Relaxed structures: BaZn

The outermost plane of Ba on both faces of a (110) film of BaZn was replaced by Ca, Zr or La. The film has 8 atoms in its cell. They relaxed, at the in-plane lattice that an earlier step gave it.

A (110) film of BaZn, about 11 Å thick, relaxed in PBEsol (VASP):
8
Lattice="3.9888 0 0 0 5.6411 0 0 0 21.4607" pbc="T T F"
Ba 0 2.821 6.402
Zn 1.994 0 6.836
Zn 1.994 2.821 9.081
Ba 0 0 9.427
Ba 0 2.821 12.033
Zn 1.994 0 12.38
Zn 1.994 2.821 14.625
Ba 0 0 15.058

A (110) film of BaZn, about 11 Å thick, relaxed in r2SCAN (GPAW):
8
Lattice="3.9888 0 0 0 5.6411 0 0 0 21.4607" pbc="T T F"
Ba 0 2.821 6.214
Zn 1.994 0 6.714
Zn 1.994 2.821 8.955
Ba 0 0 9.384
Ba 0 2.821 12.077
Zn 1.994 0 12.506
Zn 1.994 2.821 14.747
Ba 0 0 15.247

A (110) film of BaZn, about 11 Å thick, relaxed in optB88-vdW (SIESTA):
8
Lattice="3.9888 0 0 0 5.6411 0 0 0 21.4607" pbc="T T F"
Ba 0 2.821 6.459
Zn 1.994 0 6.613
Zn 1.994 2.821 9.234
Ba 0 0 9.339
Ba 0 2.821 12.122
Zn 1.994 0 12.227
Zn 1.994 2.821 14.848
Ba 0 0 15.002

A (110) film of BaZn, about 11 Å thick, with Ca for the outermost Ba, relaxed in PBEsol (VASP):
8
Lattice="3.9888 0 0 0 5.6411 0 0 0 21.6607" pbc="T T F"
Ca 0 2.821 6.851
Zn 1.994 0 6.988
Zn 1.994 2.821 9.183
Ba 0 0 9.547
Ba 0 2.821 12.114
Zn 1.994 0 12.478
Zn 1.994 2.821 14.673
Ca 0 0 14.81

A (110) film of BaZn, about 11 Å thick, with Ca for the outermost Ba, relaxed in r2SCAN (GPAW):
8
Lattice="3.9888 0 0 0 5.6411 0 0 0 21.6607" pbc="T T F"
Ca 0 2.821 6.721
Zn 1.994 0 6.853
Zn 1.994 2.821 9.083
Ba 0 0 9.502
Ba 0 2.821 12.159
Zn 1.994 0 12.578
Zn 1.994 2.821 14.807
Ca 0 0 14.94

A (110) film of BaZn, about 11 Å thick, with Ca for the outermost Ba, relaxed in optB88-vdW (SIESTA):
8
Lattice="3.9888 0 0 0 5.6411 0 0 0 21.6607" pbc="T T F"
Zn 1.994 0 6.761
Ca 0 2.821 6.862
Zn 1.994 2.821 9.337
Ba 0 0 9.456
Ba 0 2.821 12.205
Zn 1.994 0 12.323
Ca 0 0 14.799
Zn 1.994 2.821 14.9

A (110) film of BaZn, about 11 Å thick, with Zr for the outermost Ba, relaxed in PBEsol (VASP):
8
Lattice="3.9888 0 0 0 5.6411 0 0 0 21.6607" pbc="T T F"
Zn 1.994 0 6.971
Zr 0 2.821 7.295
Zn 1.994 2.821 9.115
Ba 0 0 9.581
Ba 0 2.821 12.079
Zn 1.994 0 12.546
Zr 0 0 14.366
Zn 1.994 2.821 14.69

A (110) film of BaZn, about 11 Å thick, with Zr for the outermost Ba, relaxed in r2SCAN (GPAW):
8
Lattice="3.9888 0 0 0 5.6411 0 0 0 21.6607" pbc="T T F"
Zn 1.994 0 6.858
Zr 0 2.821 7.135
Zn 1.994 2.821 8.966
Ba 0 0 9.566
Ba 0 2.821 12.094
Zn 1.994 0 12.694
Zr 0 0 14.525
Zn 1.994 2.821 14.803

A (110) film of BaZn, about 11 Å thick, with Zr for the outermost Ba, relaxed in optB88-vdW (SIESTA):
8
Lattice="3.9888 0 0 0 5.6411 0 0 0 21.6607" pbc="T T F"
Zn 1.994 0 6.834
Zr 0 2.821 7.261
Zn 1.994 2.821 9.214
Ba 0 0 9.528
Ba 0 2.821 12.133
Zn 1.994 0 12.447
Zr 0 0 14.399
Zn 1.994 2.821 14.826

A (110) film of BaZn, about 11 Å thick, with La for the outermost Ba, relaxed in PBEsol (VASP):
8
Lattice="3.9888 0 0 0 5.6411 0 0 0 21.6607" pbc="T T F"
La 0 2.821 6.841
Zn 1.994 0 6.885
Zn 1.994 2.821 9.116
Ba 0 0 9.569
Ba 0 2.821 12.092
Zn 1.994 0 12.545
La 0 0 14.82
Zn 1.994 2.821 14.776

A (110) film of BaZn, about 11 Å thick, with La for the outermost Ba, relaxed in optB88-vdW (SIESTA):
8
Lattice="3.9888 0 0 0 5.6411 0 0 0 21.6607" pbc="T T F"
Zn 1.994 0 6.687
La 0 2.821 6.868
Zn 1.994 2.821 9.282
Ba 0 0 9.485
Ba 0 2.821 12.176
Zn 1.994 0 12.378
La 0 0 14.792
Zn 1.994 2.821 14.973
